Relaxed structures: BiIn2GaS6

Films of BiIn2GaS6 with (010) faces were cut to different thicknesses. Each has the bulk's composition, and bare surfaces. The in-plane lattice was held at the bulk's, and all atoms relaxed.

BiIn2GaS6 (P21/m), relaxed in r2SCAN:
{"group": "P2_1/m", "cell": {"a": 11.318, "b": 3.819, "c": 12.383, "beta": 116.83}, "sites": [["Bi", "2e", 0.0907, 0.75, 0.3873], ["Ga", "2e", 0.3384, 0.25, 0.096], ["In", "2e", 0.2413, 0.75, 0.7763], ["In", "2e", 0.4515, 0.75, 0.3577], ["S", "2e", 0.0123, 0.75, 0.7782], ["S", "2e", 0.1402, 0.25, 0.6048], ["S", "2e", 0.2452, 0.75, 0.1327], ["S", "2e", 0.3457, 0.25, 0.4305], ["S", "2e", 0.3563, 0.25, 0.9226], ["S", "2e", 0.4564, 0.75, 0.7326]]}

BiIn2GaS6 (P21/m), relaxed in PBEsol:
{"group": "P2_1/m", "cell": {"a": 11.154, "b": 3.793, "c": 12.28, "beta": 117.01}, "sites": [["Bi", "2e", 0.0989, 0.75, 0.3951], ["Ga", "2e", 0.3383, 0.25, 0.0942], ["In", "2e", 0.2365, 0.75, 0.7764], ["In", "2e", 0.4505, 0.75, 0.3557], ["S", "2e", 0.0065, 0.75, 0.7753], ["S", "2e", 0.1397, 0.25, 0.6024], ["S", "2e", 0.2413, 0.75, 0.1301], ["S", "2e", 0.3433, 0.25, 0.4306], ["S", "2e", 0.3616, 0.25, 0.9216], ["S", "2e", 0.4547, 0.75, 0.7314]]}

BiIn2GaS6 (P21/m), relaxed in r2SCAN+D4:
{"group": "P2_1/m", "cell": {"a": 11.208, "b": 3.802, "c": 12.299, "beta": 116.77}, "sites": [["Bi", "2e", 0.0926, 0.75, 0.3874], ["Ga", "2e", 0.3343, 0.25, 0.0946], ["In", "2e", 0.2405, 0.75, 0.7764], ["In", "2e", 0.4501, 0.75, 0.3566], ["S", "2e", 0.0112, 0.75, 0.7799], ["S", "2e", 0.1407, 0.25, 0.6044], ["S", "2e", 0.2397, 0.75, 0.1313], ["S", "2e", 0.3445, 0.25, 0.4313], ["S", "2e", 0.3574, 0.25, 0.923], ["S", "2e", 0.4583, 0.75, 0.7336]]}

BiIn2GaS6 (P21/m), relaxed in HSE06:
{"group": "P2_1/m", "cell": {"a": 11.336, "b": 3.818, "c": 12.4, "beta": 116.93}, "sites": [["Bi", "2e", 0.0895, 0.75, 0.3881], ["Ga", "2e", 0.3407, 0.25, 0.0966], ["In", "2e", 0.2418, 0.75, 0.7762], ["In", "2e", 0.4524, 0.75, 0.3586], ["S", "2e", 0.0125, 0.75, 0.7754], ["S", "2e", 0.1392, 0.25, 0.6048], ["S", "2e", 0.2483, 0.75, 0.1337], ["S", "2e", 0.3466, 0.25, 0.4299], ["S", "2e", 0.3556, 0.25, 0.9215], ["S", "2e", 0.4553, 0.75, 0.7315]]}

The (010) surface of BiIn2GaS6 (P21/m), 3.8 Å film, relaxed in r2SCAN:
20
Lattice="12.3836 -0.0036 0 -5.1117 10.1007 0 0 0 14.8966" pbc="T T F"
S 6.576 1.146 5.99
S 0.221 5.999 6.126
S 9.597 3.844 6.193
S 6.928 6.704 6.222
S 3.746 3.612 6.272
S -1.991 9.78 6.3
In 5.294 5.278 7.295
Bi 2.694 8.829 7.302
Ga 8.353 5.482 7.375
In -0.939 7.873 7.381
In 8.211 2.224 7.516
Ga -1.082 4.615 7.522
Bi 4.577 1.268 7.595
In 1.978 4.819 7.601
S 9.263 0.318 8.597
S 3.526 6.485 8.625
S 0.344 3.393 8.675
S -2.325 6.253 8.704
S 7.05 4.098 8.77
S 0.695 8.951 8.907

The (010) surface of BiIn2GaS6 (P21/m), 3.8 Å film, relaxed in PBEsol:
20
Lattice="12.2794 0.0003 0 -5.0656 9.9378 0 0 0 14.8966" pbc="T T F"
S 6.512 1.084 5.941
S 9.518 3.818 6.139
S 3.72 3.566 6.227
S 0.23 5.941 6.152
S 6.865 6.674 6.254
S -2.024 9.651 6.384
In 5.248 5.213 7.294
Bi 2.642 8.65 7.288
In 8.157 2.17 7.437
Ga 8.283 5.414 7.378
Ga -1.069 4.524 7.518
In -0.943 7.768 7.46
Bi 4.572 1.288 7.608
In 1.965 4.725 7.603
S 9.237 0.287 8.512
S 0.349 3.264 8.643
S 6.984 3.997 8.745
S 3.494 6.373 8.669
S -2.304 6.12 8.758
S 0.702 8.854 8.956

The (010) surface of BiIn2GaS6 (P21/m), 3.8 Å film, relaxed in HSE06:
20
Lattice="12.4006 -0.0171 0 -5.1298 10.1142 0 0 0 14.8966" pbc="T T F"
S 6.589 1.144 6.006
S 0.217 5.985 6.131
S 9.609 3.82 6.214
S 6.923 6.67 6.183
S 3.744 3.602 6.3
S -1.963 9.775 6.26
In 5.294 5.276 7.289
Bi 2.687 8.849 7.316
Ga 8.36 5.477 7.357
In -0.935 7.872 7.358
In 8.206 2.225 7.539
Ga -1.089 4.62 7.539
Bi 4.584 1.248 7.58
In 1.977 4.821 7.608
S 9.234 0.322 8.636
S 3.527 6.495 8.597
S 0.348 3.427 8.714
S -2.338 6.277 8.683
S 7.054 4.112 8.766
S 0.682 8.953 8.89

The (010) surface of BiIn2GaS6 (P21/m), 5.7 Å film, relaxed in r2SCAN:
30
Lattice="12.3836 -0.0036 0 -5.1117 10.1007 0 0 0 16.7932" pbc="T T F"
S -0.102 5.985 5.438
S 9.668 3.171 6.245
S 3.677 3.501 6.29
S 6.868 7.103 6.352
S -1.851 10.005 6.362
S 6.923 1.328 6.499
In -1.287 7.756 6.527
Bi 2.757 9.17 6.581
Ga -1.049 4.439 6.714
In 5.265 5.299 6.653
Bi 4.725 0.95 8.397
In 8.683 2.308 8.397
S 0.231 3.516 8.397
In 2.588 4.267 8.397
S 6.846 4.271 8.397
S -2.381 6.352 8.397
S 3.654 6.5 8.397
Ga 7.632 6.465 8.397
S 0.811 8.557 8.397
S 4.466 9.873 8.397
Ga -1.049 4.439 10.079
In 5.265 5.299 10.14
Bi 2.757 9.17 10.212
S 6.923 1.328 10.294
In -1.287 7.756 10.266
S 6.868 7.103 10.441
S -1.851 10.005 10.431
S 9.668 3.171 10.548
S 3.677 3.501 10.503
S -0.102 5.985 11.355

The (010) surface of BiIn2GaS6 (P21/m), 5.7 Å film, relaxed in PBEsol:
30
Lattice="12.2794 0.0003 0 -5.0656 9.9378 0 0 0 16.7932" pbc="T T F"
S -0.09 5.938 5.438
S 9.552 3.133 6.243
S 3.645 3.345 6.333
S 3.248 0.021 6.384
S 6.781 6.986 6.356
S 6.918 1.3 6.501
In -1.227 7.721 6.547
Bi 2.745 8.95 6.595
Ga -1.089 4.44 6.74
In 5.21 5.169 6.68
Bi 4.749 1.064 8.397
In 8.683 2.209 8.397
S 0.168 3.424 8.397
S 6.789 4.146 8.397
In 2.508 4.156 8.397
S -2.341 6.255 8.397
Ga 7.561 6.345 8.397
S 3.577 6.379 8.397
S 0.787 8.421 8.397
S 4.476 9.63 8.397
Ga -1.089 4.44 10.053
In 5.21 5.169 10.113
In -1.227 7.721 10.246
Bi 2.745 8.95 10.198
S 6.918 1.3 10.293
S 3.248 0.021 10.409
S 6.781 6.986 10.437
S 3.645 3.345 10.46
S 9.552 3.133 10.551
S -0.09 5.938 11.356

The (010) surface of BiIn2GaS6 (P21/m), 5.7 Å film, relaxed in HSE06:
30
Lattice="12.4006 -0.0171 0 -5.1298 10.1142 0 0 0 16.7932" pbc="T T F"
S -0.156 6 5.409
S 9.683 3.14 6.251
S 3.682 3.512 6.288
S 6.859 7.098 6.348
S -1.834 10.012 6.368
S 6.947 1.316 6.508
In -1.327 7.755 6.518
Bi 2.752 9.181 6.596
Ga -1.053 4.435 6.701
In 5.266 5.299 6.657
Bi 4.752 0.914 8.397
In 8.695 2.304 8.397
S 0.239 3.556 8.397
In 2.611 4.26 8.397
S 6.849 4.275 8.397
S -2.4 6.375 8.397
S 3.66 6.494 8.397
Ga 7.622 6.473 8.397
S 0.824 8.572 8.397
S 4.454 9.88 8.397
Ga -1.053 4.435 10.093
In 5.266 5.299 10.136
Bi 2.752 9.181 10.197
S 6.947 1.316 10.286
In -1.327 7.755 10.275
S 6.859 7.098 10.445
S -1.834 10.012 10.425
S 9.683 3.14 10.543
S 3.682 3.512 10.505
S -0.156 6 11.384

The (010) surface of BiIn2GaS6 (P21/m), 7.6 Å film, relaxed in r2SCAN:
40
Lattice="12.3836 -0.0036 0 -5.1117 10.1007 0 0 0 18.6898" pbc="T T F"
S 9.936 3.339 5.686
S 6.745 1.055 5.786
S -1.777 9.603 5.84
S 0.496 5.629 6.09
S 6.823 6.812 6.145
S 3.534 3.445 6.213
In 5.208 5.126 6.784
In -0.791 7.637 6.82
Bi 2.941 8.948 6.896
Ga -1.163 4.387 7.113
In 8.377 2.327 7.21
Bi 4.664 0.988 7.417
In 2.09 4.58 7.988
Ga 7.842 6.114 8.005
S -2.269 6.179 8.232
S 6.9 4.016 8.376
S 3.718 6.483 8.412
S 0.843 8.771 8.357
S 9.261 0.368 8.506
S 0.104 3.101 8.603
S 7.167 6.996 10.087
S -1.989 9.729 10.184
S 6.429 1.326 10.333
S 3.554 3.614 10.278
S 0.372 6.081 10.314
S 9.541 3.918 10.458
Ga -0.57 3.983 10.685
In 5.181 5.517 10.702
Bi 2.607 9.11 11.273
In -1.105 7.77 11.48
Ga 8.435 5.711 11.577
Bi 4.331 1.149 11.794
In 8.063 2.46 11.87
In 2.064 4.972 11.905
S 0.448 3.285 12.545
S 3.738 6.652 12.477
S 6.776 4.468 12.6
S 9.048 0.494 12.85
S 0.527 9.042 12.904
S -2.664 6.758 13.004

The (010) surface of BiIn2GaS6 (P21/m), 7.6 Å film, relaxed in PBEsol:
40
Lattice="12.2794 0.0003 0 -5.0656 9.9378 0 0 0 18.6898" pbc="T T F"
S 9.769 3.331 5.74
S 6.655 1.063 5.88
S -1.789 9.493 5.896
S 0.487 5.542 6.111
S 6.778 6.713 6.145
S 3.484 3.389 6.244
In 5.158 5.056 6.829
In -0.796 7.539 6.864
Bi 2.89 8.802 6.951
Ga -1.167 4.306 7.16
In 8.282 2.302 7.317
Bi 4.581 1.019 7.528
In 2.04 4.527 8.021
Ga 7.779 6.063 8.032
S -2.231 6.096 8.325
S 0.817 8.634 8.438
S 6.805 3.992 8.479
S 3.686 6.413 8.454
S 9.195 0.348 8.59
S 0.099 2.968 8.592
S 7.115 6.97 10.098
S -1.981 9.59 10.1
S 3.528 3.525 10.235
S 0.409 5.946 10.211
S 6.397 1.304 10.251
S 9.444 3.842 10.365
Ga -0.566 3.875 10.658
In 5.173 5.411 10.669
Bi 2.632 8.92 11.162
In -1.068 7.636 11.373
Ga 8.381 5.632 11.53
Bi 4.324 1.136 11.739
In 8.01 2.399 11.826
In 2.056 4.882 11.861
S 3.73 6.549 12.446
S 0.436 3.225 12.545
S 6.726 4.396 12.578
S 9.003 0.445 12.794
S 0.559 8.875 12.81
S -2.555 6.607 12.95

The (010) surface of BiIn2GaS6 (P21/m), 7.6 Å film, relaxed in r2SCAN+D4:
40
Lattice="12.3 0.0139 0 -5.0631 10.0015 0 0 0 18.6898" pbc="T T F"
S 9.825 3.361 5.702
S 6.681 1.084 5.829
S -1.801 9.554 5.875
S 0.5 5.593 6.098
S 3.507 3.438 6.212
S 6.788 6.811 6.162
In 5.179 5.114 6.785
In -0.794 7.594 6.83
Bi 2.933 8.87 6.91
Ga -1.155 4.347 7.121
In 8.318 2.331 7.263
Bi 4.603 1.025 7.459
In 2.068 4.558 8.007
Ga 7.792 6.119 8.032
S -2.241 6.139 8.265
S 6.837 4.027 8.412
S 3.704 6.452 8.437
S 0.843 8.698 8.375
S 9.231 0.37 8.521
S 0.108 3.023 8.576
S 7.129 6.993 10.113
S -1.995 9.645 10.169
S 6.394 1.317 10.315
S 3.533 3.564 10.253
S 0.4 5.989 10.277
S 9.478 3.877 10.425
Ga -0.555 3.896 10.658
In 5.169 5.457 10.683
Bi 2.634 8.99 11.231
In -1.081 7.684 11.427
Ga 8.392 5.668 11.569
Bi 4.304 1.145 11.78
In 8.03 2.422 11.86
In 2.058 4.901 11.905
S 0.449 3.204 12.528
S 3.729 6.578 12.477
S 6.737 4.422 12.592
S 9.038 0.461 12.815
S 0.556 8.931 12.86
S -2.588 6.655 12.988
